Relaxed structures: Ta2Co

In Ta2Co, every Co atom was replaced by Si or Ni. Each began in the structure of Ta2Co, and the atoms and the lattice relaxed within its symmetry.

Ta2Si (I4/mcm), held on the lattice of Ta2Co, relaxed in PBE (VASP):
{"group": "I4/mcm", "cell": {"a": 6.126, "c": 4.976}, "sites": [["Si", "4a", 0, 0, 0.25], ["Ta", "8h", 0.1627, 0.3373, 0]]}
